Relaxed structures: Cs2GaH4F

In Cs2GaH4F, a fraction x of the F atoms was replaced by Cl. Every composition used one cell of 16 atoms with 2 of these sites, and the atoms and the lattice relaxed.

Cs2GaH4F (P4/mmm), relaxed in PBEsol (Quantum ESPRESSO):
{"group": "P4/mmm", "cell": {"a": 6.072, "c": 4.226}, "sites": [["Cs", "2e", 0, 0.5, 0.5], ["F", "1b", 0, 0, 0.5], ["Ga", "1a", 0, 0, 0], ["H", "4j", 0.2003, 0.2003, 0]]}

Cs2GaH4F (P4/mmm), relaxed in vdW-DF3-opt1 (Quantum ESPRESSO):
{"group": "P4/mmm", "cell": {"a": 6.039, "c": 4.258}, "sites": [["Cs", "2e", 0, 0.5, 0.5], ["F", "1b", 0, 0, 0.5], ["Ga", "1a", 0, 0, 0], ["H", "4j", 0.2009, 0.2009, 0]]}

Cs2GaH4F (P4/mmm), relaxed in PBEsol+D3 (SIESTA):
{"group": "P4/mmm", "cell": {"a": 5.948, "c": 4.251}, "sites": [["Cs", "2e", 0, 0.5, 0.5], ["F", "1b", 0, 0, 0.5], ["Ga", "1a", 0, 0, 0], ["H", "4j", 0.2065, 0.2065, 0]]}

Cs4Ga2H8ClF (I4/mmm), relaxed in PBEsol (Quantum ESPRESSO):
{"group": "I4/mmm", "cell": {"a": 8.881, "c": 9.191}, "sites": [["Cl", "2b", 0, 0, 0.5], ["Cs", "8h", 0.2407, 0.2407, 0], ["F", "2a", 0, 0, 0], ["Ga", "4e", 0, 0, 0.226], ["H", "16n", 0, 0.1941, 0.2274]]}

Cs4Ga2H8ClF (I4/mmm), relaxed in r2SCAN (VASP):
{"group": "I4/mmm", "cell": {"a": 9.048, "c": 9.298}, "sites": [["Cl", "2b", 0, 0, 0.5], ["Cs", "8h", 0.2414, 0.2414, 0], ["F", "2a", 0, 0, 0], ["Ga", "4e", 0, 0, 0.2242], ["H", "16n", 0, 0.1897, 0.2269]]}

Cs4Ga2H8ClF (I4/mmm), relaxed in vdW-DF3-opt1 (Quantum ESPRESSO):
{"group": "I4/mmm", "cell": {"a": 8.843, "c": 9.225}, "sites": [["Cl", "2b", 0, 0, 0.5], ["Cs", "8h", 0.2412, 0.2412, 0], ["F", "2a", 0, 0, 0], ["Ga", "4e", 0, 0, 0.2267], ["H", "16n", 0, 0.1947, 0.2286]]}

Cs4Ga2H8ClF (I4/mmm), relaxed in PBEsol+D3 (SIESTA):
{"group": "I4/mmm", "cell": {"a": 8.726, "c": 9.187}, "sites": [["Cl", "2b", 0, 0, 0.5], ["Cs", "8h", 0.2398, 0.2398, 0], ["F", "2a", 0, 0, 0], ["Ga", "4e", 0, 0, 0.228], ["H", "16n", 0, 0.1999, 0.2293]]}

Cs2GaH4Cl (P4/mmm), relaxed in HSE06 (VASP):
{"group": "P4/mmm", "cell": {"a": 6.599, "c": 5.043}, "sites": [["Cl", "1b", 0, 0, 0.5], ["Cs", "2e", 0, 0.5, 0.5], ["Ga", "1a", 0, 0, 0], ["H", "4j", 0.1851, 0.1851, 0]]}

Cs2GaH4Cl (P4/mmm), relaxed in PBEsol (Quantum ESPRESSO):
{"group": "P4/mmm", "cell": {"a": 6.456, "c": 4.937}, "sites": [["Cl", "1b", 0, 0, 0.5], ["Cs", "2e", 0, 0.5, 0.5], ["Ga", "1a", 0, 0, 0], ["H", "4j", 0.1894, 0.1894, 0]]}

Cs2GaH4Cl (P4/mmm), relaxed in r2SCAN (VASP):
{"group": "P4/mmm", "cell": {"a": 6.579, "c": 5.013}, "sites": [["Cl", "1b", 0, 0, 0.5], ["Cs", "2e", 0, 0.5, 0.5], ["Ga", "1a", 0, 0, 0], ["H", "4j", 0.185, 0.185, 0]]}

Cs2GaH4Cl (P4/mmm), relaxed in vdW-DF3-opt1 (Quantum ESPRESSO):
{"group": "P4/mmm", "cell": {"a": 6.439, "c": 4.952}, "sites": [["Cl", "1b", 0, 0, 0.5], ["Cs", "2e", 0, 0.5, 0.5], ["Ga", "1a", 0, 0, 0], ["H", "4j", 0.1898, 0.1898, 0]]}

Cs2GaH4Cl (P4/mmm), relaxed in PBEsol+D3 (SIESTA):
{"group": "P4/mmm", "cell": {"a": 6.374, "c": 4.921}, "sites": [["Cl", "1b", 0, 0, 0.5], ["Cs", "2e", 0, 0.5, 0.5], ["Ga", "1a", 0, 0, 0], ["H", "4j", 0.1947, 0.1947, 0]]}
